Relaxed structures: InGa4Sb5

One point defect at a time was put into InGa4Sb5: Ga vacancy (site 3 of 4); Ga-on-Sb antisite (site 5 of 5); H interstitial. The perfect cell has 30 atoms. Its lattice was held, and the atoms relaxed.

InGa4Sb5 (Cm), relaxed in PBEsol (VASP):
{"group": "Cm", "cell": {"a": 7.589, "b": 4.382, "c": 18.087, "beta": 98.04}, "sites": [["Ga", "2a", 0.0019, 0, 0.0064], ["Ga", "2a", 0.1979, 0, 0.5932], ["Ga", "2a", 0.2992, 0.5, 0.3977], ["Ga", "2a", 0.4006, 0, 0.202], ["In", "2a", 0.1006, 0.5, 0.8018], ["Sb", "2a", 0.0514, 0, 0.1542], ["Sb", "2a", 0.1527, 0.5, 0.9586], ["Sb", "2a", 0.2468, 0, 0.7406], ["Sb", "2a", 0.3487, 0.5, 0.5456], ["Sb", "2a", 0.45, 0, 0.3499]]}

A neutral Ga vacancy (site 3 of 4) in InGa4Sb5 (Cm), 30-atom cell, relaxed in PBEsol (VASP):
29
Lattice="-6.5726 -3.7947 0 6.5726 -3.7947 0 2.1909 1.2649 17.9087" pbc="T T T"
Sb -0.004 -5.056 0.735
Sb -2.198 -1.269 0.701
Sb 2.192 -1.27 0.735
In -2.196 -1.268 3.548
In 0 -5.046 3.579
In 2.203 -1.271 3.579
Sb -4.391 -2.535 4.718
Sb -0.006 -2.504 4.725
Sb 4.401 -2.548 4.725
Ga -4.448 -2.568 7.403
Ga 4.467 -2.569 7.415
Ga 0.009 -2.437 7.415
Sb -2.185 -3.79 8.188
Sb 2.198 -3.792 8.188
Sb 0.013 0.008 8.578
Ga -2.187 -3.799 10.874
Ga 2.189 -3.79 10.874
Sb -0.005 -5.334 11.476
Sb -1.972 -1.138 11.496
Sb 1.95 -1.132 11.476
Ga -0.002 -5.078 14.145
Ga 2.174 -1.257 14.145
Ga -2.182 -1.26 14.16
Sb -4.384 -2.531 15.066
Sb -0.002 -2.538 15.058
Sb 4.374 -2.527 15.058
Ga -4.374 -2.526 17.748
Ga -0.003 -2.544 17.735
Ga 4.368 -2.525 17.735

A neutral Ga-on-Sb antisite (site 5 of 5) in InGa4Sb5 (Cm), 30-atom cell, spin-polarized, relaxed in PBEsol (VASP):
30
Lattice="-6.5726 -3.7947 0 6.5726 -3.7947 0 2.1909 1.2649 17.9087" pbc="T T T"
Ga -0.002 -5.061 0.638
Sb -2.19 -1.267 0.697
Sb 2.189 -1.264 0.697
In 0.003 -5.058 3.291
In -2.189 -1.266 3.521
In 2.191 -1.263 3.521
Sb 2.141 -6.294 4.612
Sb 0.002 -2.588 4.612
Sb 4.43 -2.502 4.608
Ga 2.19 -6.32 7.261
Ga 0.003 -2.532 7.261
Ga 4.392 -2.524 7.26
Sb -2.188 -3.792 8.131
Sb 2.195 -3.792 8.128
Sb 0.004 0.001 8.131
Ga -2.195 -3.794 10.799
Ga 2.192 -3.794 10.798
Ga -0.002 -0.004 10.799
Sb -0.003 -5.061 11.656
Sb -2.193 -1.266 11.662
Sb 2.188 -1.266 11.662
Ga 0.01 -5.054 14.333
Ga 4.367 -5.054 14.336
Ga 2.189 -1.28 14.336
Sb -4.385 -2.539 15.201
Sb -0.01 -2.528 15.201
Sb 4.386 -2.528 15.205
Ga 2.189 -6.181 17.898
Ga 0.123 -2.603 17.898
Ga 4.261 -2.599 17.905

A neutral H interstitial in InGa4Sb5 (Cm), 30-atom cell, spin-polarized, relaxed in PBEsol (VASP):
31
Lattice="-6.5726 -3.7947 0 6.5726 -3.7947 0 2.1909 1.2649 17.9087" pbc="T T T"
H 1.078 -0.636 0.398
Sb 4.326 -5.063 0.776
Sb -0.02 -4.985 0.771
Sb 2.652 -1.512 0.926
In -0.007 -5.064 3.578
In 4.391 -5.038 3.586
In 2.235 -1.279 3.695
Sb 2.199 -6.302 4.66
Sb -0.003 -2.535 4.66
Sb 4.427 -2.543 4.737
Ga 2.196 -6.31 7.307
Ga 0.008 -2.518 7.307
Ga 4.408 -2.529 7.369
Sb -2.184 -3.776 8.144
Sb 2.197 -3.782 8.151
Sb 0.026 0.001 8.17
Ga -2.207 -3.769 10.785
Ga 2.178 -3.776 10.795
Ga 6.572 -3.786 10.81
Sb -0.019 -5.038 11.605
Sb 4.371 -5.04 11.631
Sb 2.191 -1.248 11.64
Ga -0.032 -5.03 14.24
Ga 4.356 -5.019 14.27
Ga 2.163 -1.244 14.277
Sb 2.155 -6.288 15.075
Sb -0.028 -2.509 15.1
Sb 4.366 -2.494 15.113
Ga 1.89 -6.138 17.678
Ga 4.372 -2.608 17.741
Ga 0.068 -2.459 17.726
